Crystal record: NaLiBe2Bi2 (P-3m1)

NaLiBe2Bi2 was modelled from NaLiBe2As2 (P-3m1) by replacing As by Bi.

We optimised the atoms and lattice with plane-wave PBEsol in GPAW, keeping the symmetry. We then ran the hybrid HSE06 (VASP) and r2SCAN+rVV10 (VASP) on the result. For comparison we relaxed it with the machine-learned potential PET-OMAD-S.

Computing times, on virtual CPUs of a shared Intel Xeon server
Method | k-points | One run
PBEsol (GPAW) | 12×12×5 | 1.7 min on 2 CPUs
r2SCAN+rVV10 (VASP) | 12×12×5 | not given
HLE17 (VASP) | 12×12×5 | not given
HSE06 (VASP) | 7×7×3 | not given
PET-OMAD-S | n/a | under 1 s on 1 CPU
One run is the wall time to compute the 6-atom cell from scratch, at fixed geometry with those k-points, plus any analysis of its bands, orbitals and charges, which differs between methods.

Spin-orbit coupling is left out of the properties listed below, though the crystal holds Bi.

The crystal is trigonal (P-3m1). Its primitive cell in POSCAR format:
NaLiBe2Bi2
1.0
4.2472 0 0
-2.1236 3.6782 0
0 0 8.0072
Li Be Na Bi
1 2 1 2
Direct
0 0 0.5
0.3333 0.6667 0.3784
0.6667 0.3333 0.6216
0 0 0
0.3333 0.6667 0.7265
0.6667 0.3333 0.2735

Property | Method and value
Band gap (eV) | PBEsol gives 0.34, HSE06 gives 0.79, r2SCAN+rVV10 gives 0.66
Formation energy (eV/atom) | PBEsol gives −0.053, PET-OMAD-S gives −0.048
Volume per atom (Å³) | PBEsol gives 20.85, PET-OMAD-S gives 20.96
Bulk modulus (GPa) | PBEsol gives 34, PET-OMAD-S gives 32
Harmonic-mean electron mass (m_e) | PBEsol gives 0.271
Harmonic-mean hole mass (m_e) | PBEsol gives 0.14
Shear modulus (GPa) | PBEsol gives 14, PET-OMAD-S gives 11
Highest TO phonon at Γ (cm⁻¹) | PBEsol gives 436, PET-OMAD-S gives 427

In PBEsol the gap is indirect; the valence edge is mainly Bi p.

At 0 K, PBEsol finds a vibration that is very soft or unstable, though PBEsol in the program VASP finds no imaginary vibration at the zone centre.